Relaxed structures: SrZn2Sb2

Films of SrZn2Sb2 with (11-20) faces were cut to different thicknesses. Each has the bulk's composition, and bare surfaces. The in-plane lattice was held at the bulk's, and all atoms relaxed.

The (11-20) surface of SrZn2Sb2 (P-3m1), 4.6 Å film, relaxed in PBE (VASP):
10
Lattice="7.7534 0 0 0 7.8995 0 0 0 15.2807" pbc="T T F"
Sb 5.662 1.303 6.263
Sb 2.091 6.597 6.263
Sr 0 3.95 6.81
Zn 3.015 1.102 7.052
Zn 4.738 6.797 7.052
Zn 4.738 2.847 8.228
Zn 3.015 5.052 8.228
Sr 0 0 8.471
Sb 2.091 2.647 9.018
Sb 5.662 5.252 9.018

The (11-20) surface of SrZn2Sb2 (P-3m1), 6.8 Å film, relaxed in PBE (VASP):
15
Lattice="7.7534 0 0 0 7.8995 0 0 0 17.5615" pbc="T T F"
Sb 5.63 1.316 6.313
Sb 2.123 6.583 6.313
Sr 0 3.95 6.54
Zn 3.043 1.127 6.928
Zn 4.71 6.772 6.928
Sr 0 0 8.781
Zn 5.155 2.38 8.781
Sb 2.042 2.797 8.781
Sb 5.711 5.103 8.781
Zn 2.598 5.52 8.781
Zn 3.043 1.127 10.633
Zn 4.71 6.772 10.633
Sr 0 3.95 11.021
Sb 5.63 1.316 11.248
Sb 2.123 6.583 11.248

The (11-20) surface of SrZn2Sb2 (P-3m1), 9.1 Å film, relaxed in PBE (VASP):
20
Lattice="7.7534 0 0 0 7.8995 0 0 0 19.8422" pbc="T T F"
Sb 5.596 1.351 6.282
Sb 2.158 6.548 6.282
Sr 0 3.95 6.665
Zn 3.021 1.106 6.955
Zn 4.732 6.794 6.955
Sr 0 0 8.567
Zn 4.983 2.543 8.657
Zn 2.77 5.356 8.657
Sb 2.063 2.709 8.854
Sb 5.69 5.191 8.854
Sb 5.69 1.241 10.988
Sb 2.063 6.658 10.988
Zn 2.77 1.406 11.185
Zn 4.983 6.493 11.185
Sr 0 3.95 11.275
Zn 4.732 2.844 12.887
Zn 3.021 5.055 12.887
Sr 0 0 13.178
Sb 2.158 2.598 13.56
Sb 5.596 5.301 13.56
